Computed properties of CdPdPtGe2 (I-4m2)

This crystal was derived from CaPdPtGe2 (I-4m2) by replacing Ca by Cd.

Our DFT code relaxed the cell in r2SCAN, with our DFT code's soft PAW datasets, plane waves to 500 eV, Gaussian smearing of 0.1 eV. A copy was also relaxed with the hybrid HSE06 (our DFT code), PBEsol (our DFT code) and the machine-learned potential MACE-MPA-0.

Computing times, on virtual CPUs of a shared Intel Xeon server
Method | k-points | One run
r2SCAN (our DFT code) | 8×8×8 | 2.7 min on 1 CPU
r2SCAN (VASP) | 8×8×8 | not given
PBEsol (our DFT code) | 8×8×8 | 92 s on 1 CPU
r2SCAN+SOC (our DFT code) | 8×8×8 | 3.7 min on 2 CPUs
HSE12 (our DFT code) | 7×7×7 | 3.8 min on 4 CPUs
HSE06 (our DFT code) | 7×7×7 | 3 min on 4 CPUs
MACE-MPA-0 | n/a | under 1 s on 1 CPU
One run is the wall time to compute the 5-atom cell from scratch, at fixed geometry with those k-points, plus any analysis of its bands, orbitals and charges, which differs between methods.

A machine-learned potential finds that this structure, once disturbed, distorts and gains at least 111 meV per atom. HSE06 tends to make a metal's bands too wide and its moments too large, so a GGA is often nearer to measurement. The density of states is a broadened average over interpolated bands, and can be 20% or more from the value at the Fermi level itself.

The crystal is tetragonal (I-4m2). Its primitive cell in extended XYZ format, in Å:
5
Lattice="0 -4.4499 0 -4.4499 0 0 2.2249 -2.2249 -4.6447" pbc="T T T"
Cd 0 0 0
Ge -2.225 -2.225 -1.204
Ge 0 -4.45 -3.441
Pd 0 -2.225 -2.322
Pt -2.225 -4.45 -2.322

Formation energy (eV/atom): r2SCAN gives −0.223, HSE06 gives −0.325, PBEsol gives −0.233, MACE-MPA-0 gives −0.236
Volume per atom (Å³): r2SCAN gives 18.39, HSE06 gives 18.35, PBEsol gives 18.08, MACE-MPA-0 gives 18.75
Density of states at E_F (states/eV per atom): r2SCAN gives 0.34, HSE06 gives 0.29, PBEsol gives 0.36
Highest phonon at Γ (cm⁻¹): PBEsol gives 286, MACE-MPA-0 gives 239

It has no band gap in r2SCAN. It has none in HSE12 or HSE06 either.

At 0 K, PBEsol finds it unstable, with imaginary vibration at the zone centre (down to 33i cm⁻¹).